In4PSb3 (Amm2)

This crystal was built from Ga4PSb3 (Amm2; itself made from GaSb by substitution) by replacing Ga by In.

We optimised the atoms and lattice with plane-wave PBE in VASP, keeping the symmetry. For comparison we relaxed it with the machine-learned potential PET-OMat-S.

Computing times, on virtual CPUs of a shared server
Method | k-points | One run
PBE (VASP) | 6×4×4 | 4.2 min on 1 CPU
revTPSS (VASP) | 6×4×4 | 3.8 min on 4 CPUs
PET-OMat-S | n/a | under 1 s on 1 CPU
One run is the wall time to compute the 8-atom cell from scratch, at fixed geometry with those k-points, plus any analysis of its bands, orbitals and charges, which differs between methods.

The formation energy's elemental references include orthorhombic P.

The crystal is orthorhombic (Amm2). Its primitive cell in fractional coordinates:
a, b, c = 4.57, 7.923, 7.923 Å; α, β, γ = 70.59°, 90°, 90°
P 0.5 0.6245 0.6245
In 0 0.9998 0.9998
In 0.5 0.5091 0.9778
In 0 0.5123 0.5123
In 0.5 0.9778 0.5091
Sb 0 0.624 0.1256
Sb 0.5 0.127 0.127
Sb 0 0.1256 0.624

Property | Method and value
Formation energy (eV/atom) | PBE gives −0.111, PET-OMat-S gives −0.107
Volume per atom (Å³) | PBE gives 33.82, PET-OMat-S gives 33.86
Bulk modulus (GPa) | PET-OMat-S gives 41

It has no band gap in PBE.

At 0 K, PET-OMat-S finds no imaginary vibration in a supercell of 64 atoms.